Relaxed structures: Ba3CaRu2O9

In Ba3CaRu2O9, one O atom in 18 (next to 1 Ru) was replaced by F or Cl. All runs used one cell of 30 atoms, in which the atoms and the lattice relaxed.

Ba3CaRu2O9 (P63/mmc), spin-polarized, not the ground state, relaxed in PBEsol:
{"group": "P6_3/mmc", "cell": {"a": 5.855, "c": 14.269}, "sites": [["Ba", "2b", 0, 0, 0.25], ["Ba", "4f", "1/3", "2/3", 0.0941], ["Ca", "2a", 0, 0, 0], ["O", "6h", 0.014, 0.507, 0.75], ["O", "12k", 0.1787, 0.3575, 0.5912], ["Ru", "4f", "1/3", "2/3", 0.6647]]}

F substituting for O (next to 1 Ru) in Ba3CaRu2O9 (P63/mmc), 1 in 18, spin-polarized, not the ground state, relaxed in PBEsol:
30
Lattice="5.8562 0 0 -2.9281 5.0771 -0.0544 0 -0.1529 14.3464" pbc="T T T"
Ca 2.928 5.033 -0.039
O 1.568 0.954 1.253
O 4.288 0.954 1.253
Ba 0 3.364 1.303
O 2.928 3.299 1.354
Ru 2.928 1.693 2.35
O 2.928 0.034 3.511
Ba 0 -0.019 3.562
O 1.532 2.464 3.599
O 4.324 2.464 3.599
Ru 2.928 1.604 4.793
Ba 0 3.352 5.663
O 1.566 0.771 5.816
O 4.29 0.771 5.816
O 2.928 3.112 5.942
Ca 2.928 4.985 7.085
F 0 1.933 8.168
Ba 2.928 1.654 8.458
O -1.365 4.31 8.523
O 1.365 4.31 8.523
Ru 0 3.482 9.557
O -1.372 2.467 10.625
O 1.372 2.467 10.625
Ba 2.928 4.856 10.782
O 0 4.875 10.885
Ru 0 3.143 11.97
O 0 1.503 12.906
Ba 2.928 1.499 13.099
O -1.365 3.842 13.086
O 1.365 3.842 13.086

Cl substituting for O (next to 1 Ru) in Ba3CaRu2O9 (P63/mmc), 1 in 18, spin-polarized, not the ground state, relaxed in PBEsol:
30
Lattice="5.8516 0 0 -2.9258 5.1583 0.0137 0 0.0384 14.6198" pbc="T T T"
Ca 2.926 5.157 0.034
O 1.561 1.049 1.247
O 4.291 1.049 1.247
Ba 0 3.428 1.299
O 2.926 3.396 1.437
Ru 2.926 1.743 2.372
O 2.926 0.036 3.438
Ba 2.926 5.162 3.532
O 1.545 2.468 3.647
O 4.307 2.468 3.647
Ru 2.926 1.529 4.84
Ba 0 3.393 5.496
O 1.541 0.601 5.739
O 4.311 0.601 5.739
O 2.926 2.964 6.087
Ca 2.926 4.887 7.202
Cl 0 2.158 8.234
O -1.394 4.675 8.914
O 1.394 4.675 8.914
Ba 2.926 1.801 9
Ru 0 3.808 9.897
O -1.381 2.791 11.001
O 1.381 2.791 11.001
Ba 2.926 5.165 11.125
O 2.926 0.048 11.267
Ru 0 3.448 12.322
O 0 1.775 13.207
Ba 2.926 1.783 13.396
O -1.361 4.121 13.463
O 1.361 4.121 13.463
